Relaxed structures: SiO2

A uniaxial stress strained SiO2 along [010]. Positive strain is tensile. The atoms and the rest of the lattice relaxed, so that the only stress is the imposed one.

SiO2 (C2/c), -1.5% uniaxial strain along [010], relaxed in PBEsol (VASP):
{"group": "C2/c", "cell": {"a": 8.955, "b": 4.898, "c": 8.806, "beta": 112.62}, "sites": [["O", "4c", 0.25, 0.25, 0], ["O", "4e", 0, 0.0478, 0.75], ["O", "8f", 0.2036, 0.3808, 0.6924], ["Si", "8f", 0.1876, 0.1421, 0.8132]]}

SiO2 (C2/c), -3% uniaxial strain along [010], relaxed in PBEsol (VASP):
{"group": "C2/c", "cell": {"a": 8.98, "b": 4.823, "c": 8.748, "beta": 113.22}, "sites": [["O", "4c", 0.25, 0.25, 0], ["O", "4e", 0, 0.0322, 0.75], ["O", "8f", 0.2019, 0.3646, 0.6867], ["Si", "8f", 0.1874, 0.1301, 0.8134]]}

SiO2 (C2/c), -4.5% uniaxial strain along [010], relaxed in PBEsol (VASP) (doubtful):
{"group": "C2/c", "cell": {"a": 9.0, "b": 4.749, "c": 8.707, "beta": 113.84}, "sites": [["O", "4c", 0.25, 0.25, 0], ["O", "4e", 0, 0.0176, 0.75], ["O", "8f", 0.1997, 0.3518, 0.682], ["Si", "8f", 0.1872, 0.12, 0.8137]]}

SiO2 (C2/c), -4.5% uniaxial strain along [010], other dimensions held, relaxed in PBEsol (VASP):
{"group": "C2/c", "cell": {"a": 8.919, "b": 4.749, "c": 8.89, "beta": 111.98}, "sites": [["O", "4c", 0.25, 0.25, 0], ["O", "4e", 0, 0.0332, 0.75], ["O", "8f", 0.1971, 0.3815, 0.6907], ["Si", "8f", 0.1866, 0.1395, 0.8149]]}
